Relaxed structures from a DFT study of Sb on Ga's site in GaP (F-43m); neutral

They can include metastable forms, forms that only their symmetry keeps from distorting, and reference structures, such as a clean host or a free molecule. Many lattices were held, and may come from another functional.

A supercell with the defect (31 Ga, 32 P and 1 Sb atoms), relaxed in r2SCAN:
64
Lattice="0 10.9335 0 -10.9335 0 0 0 0 10.9335" pbc="T T T"
Ga -8.15 2.771 0.002
Ga -2.771 2.773 0.013
Ga -10.926 5.461 0.007
Ga -5.46 5.462 0.007
Ga -8.15 8.152 0.013
Ga -2.769 8.152 0.002
Sb -10.93 10.931 0.003
Ga -5.459 10.928 0.007
P -4.095 1.363 1.376
P -6.807 4.114 1.378
P -1.361 4.097 1.375
P -9.558 6.826 1.375
P -4.112 6.809 1.378
P -6.824 9.56 1.375
P -9.402 1.519 1.532
P -1.518 9.403 1.533
Ga -5.461 2.73 2.743
Ga -8.191 5.46 2.743
Ga -2.728 5.463 2.743
Ga -5.458 8.193 2.743
Ga -2.769 0 2.784
Ga -10.932 2.771 2.784
Ga -10.92 8.152 2.784
Ga -8.15 10.922 2.784
P -6.808 1.366 4.126
P -1.361 1.363 4.11
P -9.555 4.114 4.126
P -4.093 4.095 4.107
P -6.827 6.829 4.107
P -1.364 6.81 4.126
P -9.558 9.56 4.11
P -4.112 9.557 4.127
Ga -8.191 2.73 5.472
Ga -2.728 2.73 5.476
Ga -10.926 5.462 5.473
Ga -5.46 5.462 5.474
Ga -8.191 8.193 5.476
Ga -2.728 8.193 5.472
Ga -10.926 10.928 5.474
Ga -5.46 10.929 5.473
P -9.558 1.363 6.839
P -4.113 1.366 6.82
P -6.827 4.095 6.841
P -1.364 4.115 6.821
P -9.555 6.809 6.821
P -4.093 6.829 6.841
P -6.807 9.557 6.821
P -1.361 9.56 6.839
Ga -8.15 0 8.165
Ga -5.458 2.73 8.205
Ga -10.921 2.773 8.163
Ga -8.191 5.463 8.206
Ga -2.728 5.46 8.205
Ga -10.932 8.151 8.164
Ga -5.461 8.193 8.206
Ga -2.771 10.923 8.163
P -1.523 1.525 9.41
P -9.401 9.403 9.416
P -6.824 1.363 9.573
P -9.558 4.097 9.573
P -4.113 4.115 9.57
P -6.807 6.809 9.57
P -1.361 6.826 9.573
P -4.095 9.56 9.573

A supercell with the defect (107 Ga, 108 P and 1 Sb atoms), relaxed in r2SCAN:
216
Lattice="0 16.4002 0 -16.4002 0 0 0 0 16.4002" pbc="T T T"
Ga -8.205 2.734 0.003
Ga -2.83 2.808 0.014
Ga -10.918 5.482 0.008
Ga -5.501 5.501 0.001
Ga -0.008 5.462 0.008
Ga -13.666 8.195 0.003
Ga -8.191 8.209 0.003
Ga -2.737 8.197 0.002
Ga -10.899 10.899 0.001
Ga -13.592 13.57 0.014
Ga -8.203 13.663 0.002
Ga -10.938 16.392 0.008
Ga -13.644 2.756 0.051
P -1.34 15.06 1.34
P -9.57 1.364 1.37
P -4.124 1.378 1.369
P -12.272 4.128 1.385
P -6.842 4.107 1.369
P -1.378 4.1 1.378
P -15.036 6.831 1.37
P -9.554 6.846 1.373
P -4.107 6.838 1.371
P -12.293 9.558 1.369
P -6.822 9.578 1.366
P -1.367 9.564 1.366
P -15.022 12.277 1.369
P -9.562 12.294 1.371
P -4.079 12.321 1.353
P -12.3 15.023 1.378
P -6.837 15.034 1.366
P -14.873 1.528 1.651
Ga -2.719 0.04 2.719
Ga -10.922 2.737 2.745
Ga -5.484 2.741 2.744
Ga -13.663 5.478 2.745
Ga -8.199 5.473 2.74
Ga -2.741 5.473 2.741
Ga -10.927 8.201 2.74
Ga -5.463 8.21 2.736
Ga -0.002 8.197 2.737
Ga -13.659 10.917 2.744
Ga -8.19 10.937 2.736
Ga -2.725 10.945 2.725
Ga -16.36 13.681 2.719
Ga -10.927 13.66 2.741
Ga -5.455 13.675 2.725
Ga -8.203 16.398 2.737
Ga -0.014 2.808 2.83
Ga -13.592 16.386 2.83
P -6.841 1.368 4.106
P -1.369 1.378 4.123
P -9.561 4.106 4.109
P -4.106 4.102 4.106
P -12.294 6.84 4.109
P -6.83 6.841 4.101
P -1.371 6.838 4.107
P -15.033 9.559 4.106
P -9.559 9.57 4.101
P -4.094 9.58 4.094
P -12.298 12.295 4.106
P -6.82 12.306 4.094
P -1.353 12.321 4.079
P -15.022 15.031 4.123
P -9.562 15.029 4.107
P -4.079 15.047 4.079
P -12.245 1.373 4.155
P -15.027 4.155 4.155
Ga -16.397 0.003 5.479
Ga -10.899 -0.001 5.501
Ga -5.457 0.004 5.457
Ga -13.662 2.738 5.477
Ga -8.201 2.736 5.477
Ga -2.744 2.741 5.483
Ga -10.933 5.467 5.475
Ga -5.469 5.474 5.469
Ga -0.001 5.501 5.501
Ga -13.664 8.199 5.477
Ga -8.199 8.202 5.469
Ga -2.736 8.21 5.463
Ga -16.397 10.943 5.457
Ga -10.927 10.931 5.469
Ga -5.463 10.938 5.463
Ga -13.659 13.656 5.483
Ga -8.19 13.664 5.463
Ga -2.725 13.675 5.455
P -15.031 1.369 6.84
P -4.106 1.368 6.841
P -12.298 4.102 6.845
P -6.836 4.106 6.835
P -1.369 4.107 6.842
P -9.566 6.835 6.837
P -4.101 6.841 6.83
P -12.294 9.565 6.835
P -6.83 9.57 6.83
P -1.366 9.578 6.822
P -15.033 12.294 6.841
P -9.559 12.299 6.83
P -4.094 12.306 6.82
P -12.293 15.031 6.842
P -6.822 15.034 6.822
P -1.367 15.034 6.837
P -9.555 1.372 6.856
P -15.028 6.845 6.856
Ga -10.94 2.732 8.213
Ga -5.477 2.736 8.201
Ga -0.003 2.734 8.205
Ga -13.668 5.46 8.213
Ga -8.205 5.466 8.205
Ga -2.74 5.473 8.199
Ga -10.934 8.195 8.205
Ga -5.469 8.202 8.199
Ga -0.003 8.209 8.191
Ga -13.664 10.924 8.201
Ga -8.199 10.931 8.199
Ga -2.736 10.937 8.19
Ga -10.927 13.66 8.199
Ga -5.463 13.664 8.19
Ga -0.002 13.663 8.203
Ga -13.666 16.397 8.205
Ga -8.191 16.397 8.191
Ga -2.737 16.398 8.203
P -12.308 1.363 9.578
P -6.856 1.372 9.555
P -1.37 1.364 9.57
P -15.037 4.092 9.578
P -9.574 4.1 9.574
P -4.109 4.106 9.561
P -12.3 6.826 9.574
P -6.837 6.835 9.566
P -1.373 6.846 9.554
P -15.028 9.544 9.555
P -9.566 9.563 9.566
P -4.101 9.57 9.559
P -12.294 12.291 9.561
P -6.83 12.299 9.559
P -1.371 12.294 9.562
P -15.036 15.03 9.57
P -9.554 15.027 9.554
P -4.107 15.029 9.562
Ga -5.501 -0.001 10.899
Ga -8.213 2.732 10.94
Ga -2.745 2.737 10.922
Ga -10.943 5.457 10.943
Ga -5.475 5.467 10.933
Ga -0.008 5.482 10.918
Ga -13.668 8.187 10.94
Ga -8.205 8.195 10.934
Ga -2.74 8.201 10.927
Ga -10.933 10.925 10.933
Ga -5.469 10.931 10.927
Ga -0.001 10.899 10.899
Ga -13.663 13.655 10.922
Ga -8.199 13.66 10.927
Ga -2.741 13.66 10.927
Ga -10.918 16.393 10.918
Ga -0.008 16.392 10.938
Ga -13.685 2.716 10.957
P -4.155 1.373 12.245
P -15.027 12.245 12.245
P -15.056 1.344 12.334
P -9.578 1.363 12.308
P -12.313 4.087 12.313
P -6.845 4.102 12.298
P -1.385 4.129 12.272
P -15.037 6.822 12.308
P -9.574 6.826 12.3
P -4.109 6.84 12.294
P -12.298 9.555 12.298
P -6.835 9.565 12.294
P -1.369 9.558 12.293
P -9.561 12.291 12.294
P -4.106 12.295 12.298
P -12.272 15.016 12.272
P -6.842 15.031 12.293
P -1.378 15.023 12.3
Ga -0.051 2.756 13.644
Ga -0.014 13.57 13.592
Ga -13.644 16.349 13.644
Ga -2.83 16.386 13.592
Ga -10.957 2.716 13.685
Ga -5.477 2.738 13.662
Ga -13.685 5.443 13.685
Ga -8.213 5.46 13.668
Ga -2.745 5.478 13.663
Ga -10.94 8.187 13.668
Ga -5.477 8.199 13.664
Ga -0.003 8.195 13.666
Ga -13.662 10.923 13.662
Ga -8.201 10.924 13.664
Ga -2.744 10.917 13.659
Ga -10.922 13.655 13.663
Ga -5.484 13.656 13.659
Ga -8.205 16.397 13.666
P -1.652 1.528 14.872
P -14.872 14.748 14.872
P -6.84 1.369 15.031
P -9.578 4.092 15.037
P -4.155 4.155 15.027
P -12.308 6.822 15.037
P -6.856 6.845 15.028
P -1.37 6.831 15.036
P -9.555 9.544 15.028
P -15.031 9.56 15.031
P -4.106 9.559 15.033
P -12.245 12.245 15.027
P -6.841 12.294 15.033
P -1.369 12.277 15.022
P -9.57 15.03 15.036
P -4.124 15.031 15.022
P -12.334 1.344 15.056
P -15.056 4.066 15.056
Sb -16.235 0.165 16.235
Ga -5.479 0.003 16.397
Ga -16.397 10.921 16.397
Ga -5.457 10.943 16.397
Ga -2.719 13.681 16.36

A supercell with the defect (107 Ga, 108 P and 1 Sb atoms), relaxed in r2SCAN:
216
Lattice="0 16.4002 0 -16.4002 0 0 0 0 16.4002" pbc="T T T"
Ga -10.929 0 0
Ga -5.471 0 0
Sb 0 0 0
Ga -8.2 2.736 0
Ga -2.785 2.785 0.004
Ga -10.912 5.488 0
Ga -5.488 5.488 0
Ga 0 5.471 0
Ga -13.665 8.2 0
Ga -8.2 8.2 0
Ga -2.736 8.2 0
Ga -10.912 10.912 0
Ga -5.488 10.912 0
Ga 0 10.929 0
Ga -13.616 13.616 0.004
Ga -8.2 13.665 0
P -9.566 1.367 1.367
P -4.105 1.368 1.368
P -12.266 4.134 1.37
P -6.837 4.104 1.368
P -1.368 4.105 1.368
P -15.033 6.835 1.367
P -9.556 6.844 1.372
P -4.104 6.837 1.368
P -12.297 9.564 1.368
P -6.844 9.556 1.372
P -1.367 9.566 1.367
P -15.032 12.296 1.368
P -9.564 12.297 1.368
P -4.134 12.266 1.37
P -12.296 15.032 1.368
P -6.835 15.033 1.367
P -14.865 1.535 1.535
P -1.535 14.865 1.535
Ga -8.2 0 2.736
Ga -10.928 2.736 2.736
Ga -5.472 2.736 2.736
Ga -13.664 5.472 2.736
Ga -8.199 5.468 2.737
Ga -2.736 5.472 2.736
Ga -10.932 8.201 2.737
Ga -5.468 8.199 2.737
Ga 0 8.2 2.736
Ga -13.664 10.928 2.736
Ga -8.201 10.932 2.737
Ga -2.736 10.928 2.736
Ga -10.928 13.664 2.736
Ga -5.473 13.664 2.736
Ga -2.785 0.004 2.785
Ga -0.004 2.785 2.785
Ga -16.396 13.616 2.785
Ga -13.616 16.396 2.785
P -12.266 1.37 4.134
P -6.837 1.368 4.104
P -1.368 1.368 4.105
P -15.03 4.134 4.134
P -9.564 4.103 4.103
P -4.101 4.101 4.101
P -12.297 6.836 4.103
P -6.833 6.833 4.103
P -1.368 6.837 4.104
P -15.032 9.564 4.104
P -9.567 9.567 4.103
P -4.103 9.564 4.103
P -12.3 12.3 4.101
P -6.836 12.297 4.103
P -1.37 12.266 4.134
P -15.032 15.032 4.105
P -9.564 15.032 4.104
P -4.134 15.03 4.134
Ga -10.912 0 5.488
Ga -5.488 0 5.488
Ga 0 0 5.471
Ga -13.664 2.736 5.473
Ga -8.199 2.737 5.468
Ga -2.736 2.736 5.472
Ga -10.932 5.468 5.468
Ga -5.468 5.468 5.468
Ga 0 5.488 5.488
Ga -13.664 8.201 5.468
Ga -8.2 8.2 5.468
Ga -2.737 8.199 5.468
Ga -10.933 10.933 5.468
Ga -5.468 10.932 5.468
Ga 0 10.912 5.488
Ga -13.664 13.664 5.472
Ga -8.201 13.664 5.468
Ga -2.736 13.664 5.473
P -15.033 1.367 6.835
P -9.556 1.372 6.844
P -4.104 1.368 6.837
P -12.297 4.103 6.836
P -6.833 4.103 6.833
P -1.368 4.104 6.837
P -15.029 6.844 6.844
P -9.566 6.834 6.834
P -4.103 6.833 6.833
P -12.298 9.567 6.833
P -6.834 9.566 6.834
P -1.372 9.556 6.844
P -15.032 12.297 6.837
P -9.567 12.298 6.833
P -4.103 12.297 6.836
P -12.297 15.032 6.837
P -6.844 15.029 6.844
P -1.367 15.033 6.835
Ga -13.665 0 8.2
Ga -8.2 0 8.2
Ga -2.736 0 8.2
Ga -10.932 2.737 8.201
Ga -5.468 2.737 8.199
Ga 0 2.736 8.2
Ga -13.664 5.468 8.201
Ga -8.2 5.468 8.2
Ga -2.737 5.468 8.199
Ga -10.932 8.2 8.2
Ga -5.468 8.2 8.2
Ga 0 8.2 8.2
Ga -13.664 10.932 8.199
Ga -8.2 10.932 8.2
Ga -2.737 10.932 8.201
Ga -10.932 13.664 8.199
Ga -5.468 13.664 8.201
Ga 0 13.665 8.2
P -12.297 1.368 9.564
P -6.844 1.372 9.556
P -1.367 1.367 9.566
P -15.032 4.104 9.564
P -9.567 4.103 9.567
P -4.103 4.103 9.564
P -12.298 6.833 9.567
P -6.834 6.834 9.566
P -1.372 6.844 9.556
P -15.029 9.556 9.556
P -9.566 9.566 9.566
P -4.103 9.567 9.567
P -12.297 12.297 9.564
P -6.833 12.298 9.567
P -1.368 12.297 9.564
P -15.033 15.033 9.566
P -9.556 15.029 9.556
P -4.104 15.032 9.564
Ga -10.912 0 10.912
Ga -5.488 0 10.912
Ga 0 0 10.929
Ga -13.664 2.736 10.928
Ga -8.201 2.737 10.932
Ga -2.736 2.736 10.928
Ga -10.933 5.468 10.933
Ga -5.468 5.468 10.932
Ga 0 5.488 10.912
Ga -13.664 8.199 10.932
Ga -8.2 8.2 10.932
Ga -2.737 8.201 10.932
Ga -10.932 10.932 10.932
Ga -5.468 10.933 10.933
Ga 0 10.912 10.912
Ga -13.664 13.664 10.928
Ga -8.199 13.664 10.932
Ga -2.736 13.664 10.928
P -15.032 1.368 12.296
P -9.564 1.368 12.297
P -4.134 1.37 12.266
P -12.3 4.101 12.3
P -6.836 4.103 12.297
P -1.37 4.134 12.266
P -15.032 6.837 12.297
P -9.567 6.833 12.298
P -4.103 6.836 12.297
P -12.297 9.564 12.297
P -6.833 9.567 12.298
P -1.368 9.564 12.297
P -15.03 12.266 12.266
P -9.564 12.297 12.297
P -4.101 12.3 12.3
P -12.266 15.03 12.266
P -6.837 15.032 12.297
P -1.368 15.032 12.296
Ga -13.616 0.004 13.616
Ga -16.396 2.785 13.616
Ga -0.004 13.616 13.616
Ga -2.785 16.396 13.616
Ga -8.2 0 13.665
Ga -10.928 2.736 13.664
Ga -5.473 2.736 13.664
Ga -13.664 5.472 13.664
Ga -8.201 5.468 13.664
Ga -2.736 5.472 13.664
Ga -10.932 8.199 13.664
Ga -5.468 8.201 13.664
Ga 0 8.2 13.665
Ga -13.664 10.928 13.664
Ga -8.199 10.932 13.664
Ga -2.736 10.928 13.664
Ga -10.928 13.664 13.664
Ga -5.472 13.664 13.664
P -1.535 1.535 14.865
P -14.865 14.865 14.865
P -12.296 1.368 15.032
P -6.835 1.367 15.033
P -15.032 4.105 15.032
P -9.564 4.104 15.032
P -4.134 4.134 15.03
P -12.297 6.837 15.032
P -6.844 6.844 15.029
P -1.367 6.835 15.033
P -15.033 9.566 15.033
P -9.556 9.556 15.029
P -4.104 9.564 15.032
P -12.266 12.266 15.03
P -6.837 12.297 15.032
P -1.368 12.296 15.032
P -9.566 15.033 15.033
P -4.105 15.032 15.032
Ga -13.616 2.785 16.396
Ga -2.785 13.616 16.396

A supercell with the defect (31 Ga, 32 P and 1 Sb atoms), relaxed in HSE06 with r2SCAN's correction to the forces for the k-mesh:
64
Lattice="0 10.9251 0 -10.9251 0 0 0 0 10.9251" pbc="T T T"
Ga -8.164 2.76 0.029
Ga -2.807 2.78 0.021
Ga -0.008 5.448 0.008
Ga -5.448 5.479 0.007
Ga -8.146 8.119 0.02
Ga -5.476 10.917 0.008
P -4.115 1.363 1.374
P -6.802 4.123 1.376
P -1.376 4.09 1.377
P -9.561 6.81 1.374
P -4.082 6.843 1.364
P -6.834 9.549 1.377
P -1.364 9.561 1.364
P -9.405 1.519 1.589
Ga -2.729 0.014 2.73
Ga -5.471 2.734 2.747
Ga -8.191 5.454 2.747
Ga -2.734 5.471 2.735
Ga -10.91 8.196 2.729
Ga -5.453 8.191 2.735
Ga -0.019 2.778 2.806
Ga -8.147 10.905 2.805
P -6.81 1.37 4.13
P -1.373 1.363 4.115
P -9.555 4.116 4.13
P -4.098 4.102 4.098
P -6.822 6.827 4.098
P -1.363 6.844 4.081
P -9.561 9.552 4.115
P -4.081 9.561 4.082
Ga -0.006 5.478 5.446
Ga -5.448 10.919 5.446
Ga -8.206 2.719 5.482
Ga -2.746 2.734 5.471
Ga -5.47 5.455 5.47
Ga -8.191 8.179 5.471
Ga -2.734 8.191 5.454
Ga -0.008 10.917 5.477
P -4.131 1.369 6.808
P -6.837 4.088 6.837
P -1.375 4.124 6.801
P -9.555 6.795 6.809
P -4.098 6.827 6.823
P -6.801 9.55 6.802
P -1.376 9.548 6.835
P -9.573 1.352 6.851
Ga -0.019 8.119 8.147
Ga -2.807 10.905 8.145
Ga -5.481 2.719 8.206
Ga -0.028 2.761 8.164
Ga -8.206 5.444 8.207
Ga -2.746 5.454 8.191
Ga -5.471 8.179 8.191
Ga -8.164 10.896 8.165
P -1.596 1.525 9.4
P -9.404 9.335 9.405
P -6.851 1.352 9.573
P -9.573 4.074 9.573
P -4.131 4.117 9.556
P -6.81 6.795 9.556
P -1.373 6.81 9.562
P -4.115 9.551 9.562
Sb -10.793 0.14 10.783
Ga -2.729 8.195 10.911

A supercell with the defect (31 Ga, 32 P and 1 Sb atoms), relaxed in HSE06 with r2SCAN's correction to the forces for the k-mesh:
64
Lattice="0 10.9251 0 -10.9251 0 0 0 0 10.9251" pbc="T T T"
Ga -5.463 0 0
Sb 0 0 0
Ga -2.774 2.773 0.006
Ga -5.463 5.462 0
Ga 0 5.462 0
Ga -8.152 8.151 0.006
P -4.099 1.367 1.366
P -6.809 4.116 1.37
P -1.366 4.1 1.366
P -9.558 6.826 1.366
P -4.115 6.81 1.37
P -6.825 9.559 1.366
P -9.406 1.519 1.518
P -1.518 9.407 1.518
Ga -5.464 2.733 2.733
Ga -8.192 5.461 2.733
Ga -2.733 5.464 2.733
Ga -5.461 8.192 2.733
Ga -2.774 0.005 2.774
Ga -0.006 2.773 2.774
Ga -10.92 8.151 2.774
Ga -8.152 10.919 2.774
P -6.809 1.371 4.115
P -1.366 1.367 4.099
P -9.554 4.116 4.115
P -4.096 4.097 4.096
P -6.828 6.829 4.096
P -1.37 6.81 4.115
P -9.558 9.559 4.099
P -4.115 9.555 4.115
Ga -5.463 0 5.463
Ga 0 0 5.463
Ga -8.192 2.733 5.461
Ga -2.733 2.733 5.464
Ga -5.463 5.462 5.463
Ga 0 5.462 5.463
Ga -8.192 8.192 5.464
Ga -2.733 8.192 5.461
P -9.558 1.367 6.825
P -4.115 1.371 6.809
P -6.828 4.097 6.828
P -1.37 4.116 6.809
P -9.554 6.81 6.809
P -4.096 6.829 6.828
P -6.809 9.555 6.809
P -1.366 9.559 6.825
Ga -8.152 0.005 8.152
Ga -5.461 2.733 8.192
Ga -10.92 2.773 8.152
Ga -8.192 5.464 8.192
Ga -2.733 5.461 8.192
Ga -5.464 8.192 8.192
Ga -0.006 8.151 8.152
Ga -2.774 10.919 8.152
P -1.518 1.519 9.406
P -9.406 9.407 9.406
P -6.825 1.367 9.558
P -9.558 4.1 9.558
P -4.115 4.116 9.554
P -6.809 6.81 9.554
P -1.366 6.826 9.558
P -4.099 9.559 9.558
Ga -8.152 2.773 10.92
Ga -2.774 8.151 10.92

A supercell with the defect (31 Ga, 32 P and 1 Sb atoms), relaxed in PBEsol with r2SCAN's correction to the forces for the k-mesh:
64
Lattice="0 10.9486 0 -10.9486 0 0 0 0 10.9486" pbc="T T T"
Ga -5.527 5.423 0.01
Sb -0.246 10.708 0.239
P -9.528 1.421 1.315
P -4.075 1.395 1.346
P -1.349 4.143 1.349
P -4.163 6.785 1.321
P -9.553 6.873 1.346
P -6.805 9.6 1.349
P -6.874 4.075 1.389
P -2.075 8.874 2.075
Ga -8.178 0.014 2.711
Ga -5.45 2.743 2.731
Ga -10.934 2.771 2.712
Ga -8.206 5.498 2.732
Ga -2.723 5.518 2.723
Ga -5.431 8.226 2.723
Ga -2.779 0.027 2.779
Ga -10.921 8.17 2.779
P -6.824 1.379 4.097
P -1.346 1.395 4.076
P -9.57 4.125 4.098
P -4.083 4.125 4.084
P -6.823 6.865 4.084
P -9.553 9.602 4.076
P -1.32 6.786 4.162
P -4.163 9.628 4.163
Ga -10.93 0.019 5.442
Ga -8.181 2.767 5.437
Ga -2.723 8.225 5.43
Ga -2.731 2.743 5.451
Ga -0.009 5.423 5.525
Ga -5.453 5.496 5.453
Ga -8.206 8.217 5.451
Ga -5.527 10.939 5.525
P -9.551 1.397 6.798
P -4.099 1.378 6.823
P -6.819 4.13 6.819
P -9.57 6.85 6.824
P -4.083 6.865 6.824
P -1.349 9.6 6.805
P -1.389 4.076 6.873
P -6.873 9.56 6.874
Ga -2.713 0.014 8.176
Ga -8.181 0.063 8.182
Ga -10.885 2.768 8.18
Ga -5.438 2.767 8.182
Ga -8.181 5.511 8.182
Ga -2.731 5.498 8.206
Ga -10.934 8.236 8.177
Ga -5.45 8.218 8.206
P -1.317 1.424 9.523
P -9.527 9.633 9.526
P -6.798 1.397 9.552
P -4.098 4.126 9.57
P -9.551 4.15 9.552
P -6.824 6.852 9.57
P -1.346 6.873 9.553
P -4.075 9.602 9.554
Ga -5.441 0.019 10.93
Ga -8.182 2.766 10.886
Ga -2.712 2.772 10.934
Ga -10.93 5.507 10.93
Ga -8.178 8.237 10.934
Ga -2.779 8.169 10.922

A supercell with the defect (31 Ga, 32 P and 1 Sb atoms), relaxed in PBEsol with r2SCAN's correction to the forces for the k-mesh:
64
Lattice="0 10.9486 0 -10.9486 0 0 0 0 10.9486" pbc="T T T"
Ga -5.475 -0.001 0.001
Sb -0.001 -0.001 0.001
Ga -2.78 2.779 0.009
Ga -5.475 5.474 0.001
Ga -0.001 5.474 0.001
Ga -8.17 8.168 0.009
P -4.108 1.371 1.369
P -6.824 4.124 1.373
P -1.369 4.11 1.369
P -9.578 6.84 1.369
P -4.123 6.826 1.373
P -6.839 9.579 1.369
P -9.426 1.522 1.521
P -1.521 9.428 1.521
Ga -5.477 2.738 2.74
Ga -8.21 5.471 2.74
Ga -2.74 5.476 2.74
Ga -5.473 8.209 2.74
Ga -2.78 0.008 2.78
Ga -0.009 2.779 2.78
Ga -10.941 8.168 2.78
Ga -8.17 10.939 2.78
P -6.824 1.374 4.123
P -1.369 1.371 4.109
P -9.574 4.124 4.123
P -4.105 4.106 4.105
P -6.843 6.844 4.105
P -1.373 6.826 4.123
P -9.578 9.579 4.109
P -4.123 9.576 4.123
Ga -5.475 -0.001 5.475
Ga -0.001 -0.001 5.475
Ga -8.21 2.738 5.472
Ga -2.74 2.738 5.477
Ga -5.475 5.474 5.475
Ga -0.001 5.474 5.475
Ga -8.21 8.209 5.477
Ga -2.74 8.209 5.472
P -9.578 1.371 6.839
P -4.123 1.374 6.824
P -6.843 4.106 6.843
P -1.373 4.124 6.824
P -9.574 6.826 6.824
P -4.105 6.844 6.843
P -6.824 9.576 6.824
P -1.369 9.579 6.839
Ga -8.17 0.008 8.17
Ga -5.473 2.738 8.21
Ga -10.941 2.779 8.17
Ga -8.21 5.476 8.21
Ga -2.74 5.471 8.21
Ga -5.477 8.209 8.21
Ga -0.009 8.168 8.17
Ga -2.78 10.939 8.17
P -1.521 1.522 9.426
P -9.426 9.428 9.426
P -6.839 1.371 9.578
P -9.578 4.11 9.578
P -4.123 4.124 9.574
P -6.824 6.826 9.574
P -1.369 6.84 9.578
P -4.108 9.579 9.578
Ga -8.17 2.779 10.941
Ga -2.78 8.168 10.941
